Computed properties of KAl2TaO6 (P4mm)

KAl2TaO6 was built from KSc2TaO6 (P4mm; itself made from KLaAlTaO6 by substitution) by replacing Sc by Al.

Method
The geometry is from PBE (VASP, 520 eV cutoff) under symmetry constraints. Single-point runs followed with the hybrid HSEsol (our DFT code). Values from the machine-learned potential MACE-MPA-0 and RPBE (our DFT code) follow a separate relaxation.

Computing times, on virtual CPUs of a shared Intel Xeon (Granite Rapids) server
Method | k-points | One run
PBE (VASP) | 7×7×4 | not given
RPBE (our DFT code) | 7×7×4 | 22 s on 1 CPU
HSEsol (our DFT code) | 4×4×2 | 70 s on 1 CPU
MACE-MPA-0 | n/a | under 1 s on 1 CPU
One run is the wall time to compute the 10-atom cell from scratch, at fixed geometry with those k-points, plus any analysis of its bands, orbitals and charges, which differs between methods.

A machine-learned potential finds that this structure, once disturbed, distorts and gains at least 319 meV per atom.

Structure
The crystal is tetragonal (P4mm). Its primitive cell in JSON:
{"lattice_angstrom": [[3.8841, 0.0, 0.0], [0.0, 3.8841, 0.0], [0.0, 0.0, 7.8136]], "species": ["O", "O", "O", "O", "O", "O", "K", "Al", "Al", "Ta"], "fractional": [[0.0, 0.5, 0.0076], [0.0, 0.0, 0.273], [0.5, 0.0, 0.0076], [0.0, 0.5, 0.5444], [0.5, 0.0, 0.5444], [0.0, 0.0, 0.7506], [0.5, 0.5, 0.2413], [0.0, 0.0, 0.503], [0.5, 0.5, 0.6288], [0.0, 0.0, 0.9993]]}

Properties
Band gap (eV): PBE gives 0.26, HSEsol gives 1.63, RPBE gives 0.24
Formation energy (eV/atom): PBE gives −2.359, MACE-MPA-0 gives −2.505, RPBE gives −2.152
Volume per atom (Å³): PBE gives 11.79, MACE-MPA-0 gives 11.89, RPBE gives 12.06

Stability
At 0 K, MACE-MPA-0 finds it unstable, with imaginary vibration at the zone centre (down to 63i cm⁻¹).